Tetragonal Sr3V2O5Br2 from first principles

This crystal was built from Sr3Fe2O5Br2 (I4/mmm) by replacing Fe by Ru, then replacing Ru by V.

Structure relaxed by PBEsol in the program VASP. Relaxed separately: the machine-learned potential MACE-MPA-0.

Computing times, on virtual CPUs of a shared server
Method | k-points | One run
PBEsol (VASP) | 8×8×8 | 2.8 min on 12 CPUs
MACE-MPA-0 | n/a | under 1 s on 1 CPU
One run is the wall time to compute the 12-atom cell from scratch, at fixed geometry with those k-points, plus any analysis of its bands, orbitals and charges, which differs between methods.

The density of states is a broadened average over interpolated bands, and can be 20% or more from the value at the Fermi level itself. PBEsol often misses the gap of magnetic compounds like this one. The formation energy's elemental references include the Br2 molecule. The spins were started parallel, and another order may lie lower.

Tetragonal, I4/mmm (No. 139), with a = 3.945 Å, c = 25.223 Å
O 8g (0, 1/2, 0.0825), 2b (0, 0, 1/2)
V 4e (0, 0, 0.4258)
Br 4e (0, 0, 0.3023)
Sr 4e (0, 0, 0.1441), 2a (0, 0, 0)

Property | Method and value
Formation energy (eV/atom) | PBEsol gives −2.562
Spin moment per atom (μB) | PBEsol gives 0.33
Volume per atom (Å³) | PBEsol gives 16.36, MACE-MPA-0 gives 19.43
Density of states within 0.4 eV of E_F (states/eV per atom) | PBEsol gives 0.41

It has no band gap in PBEsol, and the states at the Fermi level are mainly V d.

At 0 K, MACE-MPA-0 finds it unstable, with imaginary vibration at the zone centre (down to 48i cm⁻¹).